Relaxed structures: KCO2H

Biaxial strain was applied to KCO2H in the (100) plane. Positive strain is tensile. The atoms and the rest of the lattice relaxed, so that the only stress is the imposed one.

KCO2H (Cmcm), relaxed in HSE06 (VASP):
{"group": "Cmcm", "cell": {"a": 5.912, "b": 6.866, "c": 7.048}, "sites": [["C", "4c", 0, 0.3987, 0.25], ["H", "4c", 0, 0.4402, 0.75], ["K", "4a", 0, 0, 0], ["O", "8g", 0.1893, 0.3149, 0.25]]}

KCO2H (Cmcm), relaxed in optPBE-vdW (VASP):
{"group": "Cmcm", "cell": {"a": 5.961, "b": 6.827, "c": 6.909}, "sites": [["C", "4c", 0, 0.4018, 0.25], ["H", "4c", 0, 0.4351, 0.75], ["K", "4a", 0, 0, 0], ["O", "8g", 0.19, 0.3158, 0.25]]}

KCO2H (Cmcm), -2% biaxial strain in the (100) plane, relaxed in HSE06 (VASP):
{"group": "Cmcm", "cell": {"a": 5.985, "b": 6.728, "c": 6.907}, "sites": [["C", "4c", 0, 0.4032, 0.25], ["H", "4c", 0, 0.4326, 0.75], ["K", "4a", 0, 0, 0], ["O", "8g", 0.1869, 0.3175, 0.25]]}

KCO2H (Cmcm), -2% biaxial strain in the (100) plane, relaxed in PBEsol (GPAW):
{"group": "Cmcm", "cell": {"a": 5.92, "b": 6.631, "c": 6.766}, "sites": [["C", "4c", 0, 0.403, 0.25], ["H", "4c", 0, 0.4281, 0.75], ["K", "4a", 0, 0, 0], ["O", "8g", 0.1897, 0.3153, 0.25]]}

KCO2H (Cmcm), -2% biaxial strain in the (100) plane, relaxed in r2SCAN (VASP):
{"group": "Cmcm", "cell": {"a": 5.995, "b": 6.589, "c": 6.726}, "sites": [["C", "4c", 0, 0.407, 0.25], ["H", "4c", 0, 0.4251, 0.75], ["K", "4a", 0, 0, 0], ["O", "8g", 0.1872, 0.3184, 0.25]]}

KCO2H (Cmcm), -2% biaxial strain in the (100) plane, relaxed in optPBE-vdW (VASP):
{"group": "Cmcm", "cell": {"a": 6.05, "b": 6.69, "c": 6.77}, "sites": [["C", "4c", 0, 0.408, 0.25], ["H", "4c", 0, 0.4257, 0.75], ["K", "4a", 0, 0, 0], ["O", "8g", 0.187, 0.3202, 0.25]]}

KCO2H (Cmcm), -1% biaxial strain in the (100) plane, relaxed in HSE06 (VASP):
{"group": "Cmcm", "cell": {"a": 5.948, "b": 6.797, "c": 6.977}, "sites": [["C", "4c", 0, 0.4007, 0.25], ["H", "4c", 0, 0.4367, 0.75], ["K", "4a", 0, 0, 0], ["O", "8g", 0.1881, 0.3159, 0.25]]}

KCO2H (Cmcm), -1% biaxial strain in the (100) plane, relaxed in PBEsol (GPAW):
{"group": "Cmcm", "cell": {"a": 5.879, "b": 6.699, "c": 6.835}, "sites": [["C", "4c", 0, 0.4, 0.25], ["H", "4c", 0, 0.4328, 0.75], ["K", "4a", 0, 0, 0], ["O", "8g", 0.1912, 0.3133, 0.25]]}

KCO2H (Cmcm), -1% biaxial strain in the (100) plane, relaxed in r2SCAN (VASP):
{"group": "Cmcm", "cell": {"a": 5.948, "b": 6.656, "c": 6.795}, "sites": [["C", "4c", 0, 0.4033, 0.25], ["H", "4c", 0, 0.4304, 0.75], ["K", "4a", 0, 0, 0], ["O", "8g", 0.1888, 0.3157, 0.25]]}

KCO2H (Cmcm), -1% biaxial strain in the (100) plane, relaxed in optPBE-vdW (VASP):
{"group": "Cmcm", "cell": {"a": 6.005, "b": 6.759, "c": 6.839}, "sites": [["C", "4c", 0, 0.4047, 0.25], ["H", "4c", 0, 0.4307, 0.75], ["K", "4a", 0, 0, 0], ["O", "8g", 0.1885, 0.3178, 0.25]]}

KCO2H (Cmcm), +1% biaxial strain in the (100) plane, relaxed in HSE06 (VASP):
{"group": "Cmcm", "cell": {"a": 5.879, "b": 6.934, "c": 7.118}, "sites": [["C", "4c", 0, 0.3967, 0.25], ["H", "4c", 0, 0.4437, 0.75], ["K", "4a", 0, 0, 0], ["O", "8g", 0.1905, 0.3139, 0.25]]}

KCO2H (Cmcm), +1% biaxial strain in the (100) plane, relaxed in PBEsol (GPAW):
{"group": "Cmcm", "cell": {"a": 5.8, "b": 6.834, "c": 6.973}, "sites": [["C", "4c", 0, 0.3946, 0.25], ["H", "4c", 0, 0.4413, 0.75], ["K", "4a", 0, 0, 0], ["O", "8g", 0.1939, 0.3099, 0.25]]}

KCO2H (Cmcm), +1% biaxial strain in the (100) plane, relaxed in r2SCAN (VASP):
{"group": "Cmcm", "cell": {"a": 5.857, "b": 6.791, "c": 6.932}, "sites": [["C", "4c", 0, 0.3964, 0.25], ["H", "4c", 0, 0.4404, 0.75], ["K", "4a", 0, 0, 0], ["O", "8g", 0.1919, 0.3107, 0.25]]}

KCO2H (Cmcm), +1% biaxial strain in the (100) plane, relaxed in optPBE-vdW (VASP):
{"group": "Cmcm", "cell": {"a": 5.92, "b": 6.895, "c": 6.978}, "sites": [["C", "4c", 0, 0.3989, 0.25], ["H", "4c", 0, 0.4395, 0.75], ["K", "4a", 0, 0, 0], ["O", "8g", 0.1914, 0.3139, 0.25]]}

KCO2H (Cmcm), +2% biaxial strain in the (100) plane, relaxed in HSE06 (VASP):
{"group": "Cmcm", "cell": {"a": 5.848, "b": 7.003, "c": 7.189}, "sites": [["C", "4c", 0, 0.3949, 0.25], ["H", "4c", 0, 0.4469, 0.75], ["K", "4a", 0, 0, 0], ["O", "8g", 0.1916, 0.313, 0.25]]}

KCO2H (Cmcm), +2% biaxial strain in the (100) plane, relaxed in PBEsol (GPAW):
{"group": "Cmcm", "cell": {"a": 5.765, "b": 6.902, "c": 7.042}, "sites": [["C", "4c", 0, 0.3924, 0.25], ["H", "4c", 0, 0.445, 0.75], ["K", "4a", 0, 0, 0], ["O", "8g", 0.1952, 0.3086, 0.25]]}

KCO2H (Cmcm), +2% biaxial strain in the (100) plane, relaxed in r2SCAN (VASP):
{"group": "Cmcm", "cell": {"a": 5.814, "b": 6.858, "c": 7.001}, "sites": [["C", "4c", 0, 0.3934, 0.25], ["H", "4c", 0, 0.445, 0.75], ["K", "4a", 0, 0, 0], ["O", "8g", 0.1933, 0.3086, 0.25]]}

KCO2H (Cmcm), +2% biaxial strain in the (100) plane, relaxed in optPBE-vdW (VASP):
{"group": "Cmcm", "cell": {"a": 5.88, "b": 6.963, "c": 7.047}, "sites": [["C", "4c", 0, 0.396, 0.25], ["H", "4c", 0, 0.4439, 0.75], ["K", "4a", 0, 0, 0], ["O", "8g", 0.1928, 0.312, 0.25]]}

KCO2H (Cmcm), +2% biaxial strain in the (100) plane, other dimensions held, relaxed in HSE06 (VASP):
{"group": "Cmcm", "cell": {"a": 5.915, "b": 7.003, "c": 7.189}, "sites": [["C", "4c", 0, 0.3968, 0.25], ["H", "4c", 0, 0.4451, 0.75], ["K", "4a", 0, 0, 0], ["O", "8g", 0.1895, 0.3149, 0.25]]}

KCO2H (Cmcm), +2% biaxial strain in the (100) plane, other dimensions held, relaxed in PBEsol (GPAW):
{"group": "Cmcm", "cell": {"a": 5.838, "b": 6.902, "c": 7.042}, "sites": [["C", "4c", 0, 0.3947, 0.25], ["H", "4c", 0, 0.4428, 0.75], ["K", "4a", 0, 0, 0], ["O", "8g", 0.1928, 0.3109, 0.25]]}

KCO2H (Cmcm), +2% biaxial strain in the (100) plane, other dimensions held, relaxed in r2SCAN (VASP):
{"group": "Cmcm", "cell": {"a": 5.902, "b": 6.858, "c": 7.001}, "sites": [["C", "4c", 0, 0.3961, 0.25], ["H", "4c", 0, 0.4422, 0.75], ["K", "4a", 0, 0, 0], ["O", "8g", 0.1905, 0.3114, 0.25]]}

KCO2H (Cmcm), +2% biaxial strain in the (100) plane, other dimensions held, relaxed in optPBE-vdW (VASP):
{"group": "Cmcm", "cell": {"a": 5.962, "b": 6.963, "c": 7.047}, "sites": [["C", "4c", 0, 0.3987, 0.25], ["H", "4c", 0, 0.4411, 0.75], ["K", "4a", 0, 0, 0], ["O", "8g", 0.1902, 0.3148, 0.25]]}
